Relaxed structures: NiAg8

In NiAg8, every Ni atom was replaced by Fe or Co. Each began in the structure of NiAg8, and the atoms and the lattice relaxed within its symmetry.

NiAg8 (I4/mmm), relaxed in BEEF-vdW (VASP):
{"group": "I4/mmm", "cell": {"a": 8.812, "c": 4.102}, "sites": [["Ag", "8h", 0.1619, 0.1619, 0.5], ["Ag", "8i", 0, 0.3283, 0], ["Ni", "2a", 0, 0, 0]]}

FeAg8 (I4/mmm), spin-polarized, relaxed in r2SCAN (VASP):
{"group": "I4/mmm", "cell": {"a": 8.688, "c": 4.027}, "sites": [["Ag", "8h", 0.1631, 0.1631, 0.5], ["Ag", "8i", 0, 0.3304, 0], ["Fe", "2a", 0, 0, 0]]}

FeAg8 (I4/mmm), spin-polarized, relaxed in BEEF-vdW (VASP):
{"group": "I4/mmm", "cell": {"a": 8.84, "c": 4.152}, "sites": [["Ag", "8h", 0.1632, 0.1632, 0.5], ["Ag", "8i", 0, 0.3298, 0], ["Fe", "2a", 0, 0, 0]]}

CoAg8 (I4/mmm), spin-polarized, relaxed in r2SCAN (VASP):
{"group": "I4/mmm", "cell": {"a": 8.619, "c": 4.072}, "sites": [["Ag", "8h", 0.1633, 0.1633, 0.5], ["Ag", "8i", 0, 0.33, 0], ["Co", "2a", 0, 0, 0]]}

CoAg8 (I4/mmm), spin-polarized, relaxed in BEEF-vdW (VASP):
{"group": "I4/mmm", "cell": {"a": 8.79, "c": 4.171}, "sites": [["Ag", "8h", 0.1629, 0.1629, 0.5], ["Ag", "8i", 0, 0.3294, 0], ["Co", "2a", 0, 0, 0]]}
